Relaxed structures: La4PdAg3

One point defect at a time was put into La4PdAg3: La vacancy (next to 6 Ag and 1 Pd); La interstitial. The perfect cell has 32 atoms. Its lattice was held, and the atoms relaxed.

A neutral La vacancy (next to 6 Ag and 1 Pd) in La4PdAg3 (Pmm2), 32-atom cell, relaxed in r2SCAN:
{"group": "Fmm2", "cell": {"a": 9.784, "b": 16.158, "c": 22.691}, "sites": [["Ag", "8b", 0.25, 0.25, 0.2099], ["Ag", "8c", 0, 0.1195, 0.8858], ["Ag", "8c", 0, 0.1285, 0.3901], ["Ag", "8d", 0.2469, 0, 0.2143], ["Ag", "16e", 0.2496, 0.1277, 0.4634], ["La", "4a", 0, 0, 0.0006], ["La", "8b", 0.25, 0.25, 0.3531], ["La", "8c", 0, 0.1237, 0.2357], ["La", "8c", 0, 0.1253, 0.7388], ["La", "8c", 0, 0.2461, 0.9993], ["La", "8d", 0.2386, 0, 0.3587], ["La", "16e", 0.2394, 0.1231, 0.6039], ["Pd", "4a", 0, 0, 0.1311], ["Pd", "4a", 0, 0, 0.6467], ["Pd", "8c", 0, 0.2467, 0.1308]]}

A neutral La vacancy (next to 6 Ag and 1 Pd) in La4PdAg3 (Pmm2), 32-atom cell, relaxed in PBEsol:
{"group": "Fmm2", "cell": {"a": 9.614, "b": 15.819, "c": 22.423}, "sites": [["Ag", "8b", 0.25, 0.25, 0.2092], ["Ag", "8c", 0, 0.1186, 0.8868], ["Ag", "8c", 0, 0.1267, 0.3911], ["Ag", "8d", 0.2466, 0, 0.213], ["Ag", "16e", 0.2488, 0.1255, 0.4631], ["La", "4a", 0, 0, 0.002], ["La", "8b", 0.25, 0.25, 0.3529], ["La", "8c", 0, 0.1242, 0.2381], ["La", "8c", 0, 0.126, 0.74], ["La", "8c", 0, 0.2456, 0.9992], ["La", "8d", 0.2406, 0, 0.3561], ["La", "16e", 0.2385, 0.123, 0.6031], ["Pd", "4a", 0, 0, 0.1325], ["Pd", "4a", 0, 0, 0.6456], ["Pd", "8c", 0, 0.2454, 0.1311]]}

A neutral La interstitial in La4PdAg3 (Pmm2), 32-atom cell, relaxed in r2SCAN:
{"group": "Fmm2", "cell": {"a": 9.784, "b": 16.158, "c": 22.691}, "sites": [["Ag", "8b", 0.25, 0.25, 0.4546], ["Ag", "8c", 0, 0.1419, 0.141], ["Ag", "8c", 0, 0.1461, 0.6427], ["Ag", "8d", 0.2459, 0, 0.4677], ["Ag", "16e", 0.2488, 0.1305, 0.715], ["La", "4a", 0, 0, 0.2511], ["La", "4a", 0, 0, 0.5636], ["La", "4a", 0, 0, 0.7422], ["La", "8b", 0.25, 0.25, 0.0978], ["La", "8c", 0, 0.1225, 0.9874], ["La", "8c", 0, 0.1371, 0.4806], ["La", "8c", 0, 0.2481, 0.2563], ["La", "8d", 0.2106, 0, 0.111], ["La", "16e", 0.2471, 0.1185, 0.8549], ["Pd", "4a", 0, 0, 0.3828], ["Pd", "4a", 0, 0, 0.8836], ["Pd", "8c", 0, 0.2405, 0.8816]]}

A neutral La interstitial in La4PdAg3 (Pmm2), 32-atom cell, relaxed in PBEsol:
{"group": "Fmm2", "cell": {"a": 9.614, "b": 15.819, "c": 22.423}, "sites": [["Ag", "8b", 0.25, 0.25, 0.4534], ["Ag", "8c", 0, 0.1453, 0.142], ["Ag", "8c", 0, 0.1503, 0.6429], ["Ag", "8d", 0.2442, 0, 0.4669], ["Ag", "16e", 0.2484, 0.1328, 0.7137], ["La", "4a", 0, 0, 0.2504], ["La", "4a", 0, 0, 0.5665], ["La", "4a", 0, 0, 0.7421], ["La", "8b", 0.25, 0.25, 0.0948], ["La", "8c", 0, 0.1214, 0.9894], ["La", "8c", 0, 0.1366, 0.482], ["La", "8c", 0, 0.2482, 0.2594], ["La", "8d", 0.2084, 0, 0.1106], ["La", "16e", 0.2491, 0.1183, 0.8534], ["Pd", "4a", 0, 0, 0.3825], ["Pd", "4a", 0, 0, 0.8846], ["Pd", "8c", 0, 0.2375, 0.8838]]}
